TaSi3Ge4 (P-4m2)

This crystal was built from SnSi3Ge4 (P-4m2; itself made from SiGe by substitution) by replacing Sn by Ta.

PBEsol: plane-wave DFT (GPAW), gave the structure
MACE-MPA-0: machine-learned potential, relaxed for itself
PW91: plane-wave DFT (VASP), relaxed for itself

Computing times, on virtual CPUs of a shared server
Method | k-points | One run
PBEsol (GPAW) | 10×10×4 | 3.5 min on 2 CPUs
PW91 (VASP) | 10×10×4 | not given
SCAN (VASP) | 10×10×4 | not given
MACE-MPA-0 | n/a | under 1 s on 1 CPU
One run is the wall time to compute the 8-atom cell from scratch, at fixed geometry with those k-points, plus any analysis of its bands, orbitals and charges, which differs between methods.

A machine-learned potential finds that this structure, once disturbed, distorts and gains at least 174 meV per atom. The density of states is a broadened average over interpolated bands, and can be 20% or more from the value at the Fermi level itself.

Property | PBEsol | MACE-MPA-0 | PW91
Formation energy (eV/atom) | 0.389 | 0.301 | 0.368
Volume per atom (Å³) | 22.33 | 22.29 | 23.13
Bulk modulus (GPa) | n/a | 67 | n/a
Density of states at E_F (states/eV per atom) | 0.52 | n/a | 0.53

It has no band gap in PBEsol, and the states at the Fermi level are mainly Ta d. The tight-binding model GFN1-xTB disagrees on the density of states at E_F, giving 0.88 states/eV per atom.

At 0 K, MACE-MPA-0 finds it unstable, with imaginary vibration in a supercell of 32 atoms (down to 37i cm⁻¹). In PBEsol it is unstable against its elements.

The crystal is tetragonal (P-4m2). Its primitive cell in POSCAR format:
TaSi3Ge4
1.0
3.9142 0 0
0 3.9142 0
0 0 11.6587
Si Ge Ta
3 4 1
Direct
0 0 0.7605
0.5 0.5 0
0 0 0.2395
0 0.5 0.8806
0.5 0 0.1194
0 0.5 0.3609
0.5 0 0.6391
0.5 0.5 0.5